Relaxed structures: MgHfN2

In MgHfN2, every Mg atom was replaced by Ca, Co, Cu or Cd. Each began in the structure of MgHfN2, and the atoms and the lattice relaxed within its symmetry.

MgHfN2 (I41/amd), relaxed in r2SCAN (VASP):
{"group": "I4_1/amd", "origin": 2, "cell": {"a": 4.406, "c": 9.118}, "sites": [["Hf", "4a", 0, 0.25, 0.875], ["Mg", "4b", 0, 0.25, 0.375], ["N", "8e", 0, 0.25, 0.1146]]}

MgHfN2 (I41/amd), relaxed in PBEsol (GPAW):
{"group": "I4_1/amd", "origin": 2, "cell": {"a": 4.413, "c": 9.1}, "sites": [["Hf", "4a", 0, 0.25, 0.875], ["Mg", "4b", 0, 0.25, 0.375], ["N", "8e", 0, 0.25, 0.1154]]}

CuHfN2 (I41/amd), relaxed in PBEsol (GPAW):
{"group": "I4_1/amd", "origin": 2, "cell": {"a": 4.215, "c": 10.146}, "sites": [["Cu", "4b", 0, 0.25, 0.375], ["Hf", "4a", 0, 0.25, 0.875], ["N", "8e", 0, 0.25, 0.0965]]}

CdHfN2 (I41/amd), held on the lattice of MgHfN2, relaxed in r2SCAN (VASP):
{"group": "I4_1/amd", "origin": 2, "cell": {"a": 4.406, "c": 9.118}, "sites": [["Cd", "4b", 0, 0.25, 0.375], ["Hf", "4a", 0, 0.25, 0.875], ["N", "8e", 0, 0.25, 0.105]]}

CdHfN2 (I41/amd), held on the lattice of MgHfN2, relaxed in PBEsol (GPAW):
{"group": "I4_1/amd", "origin": 2, "cell": {"a": 4.413, "c": 9.1}, "sites": [["Cd", "4b", 0, 0.25, 0.375], ["Hf", "4a", 0, 0.25, 0.875], ["N", "8e", 0, 0.25, 0.1068]]}
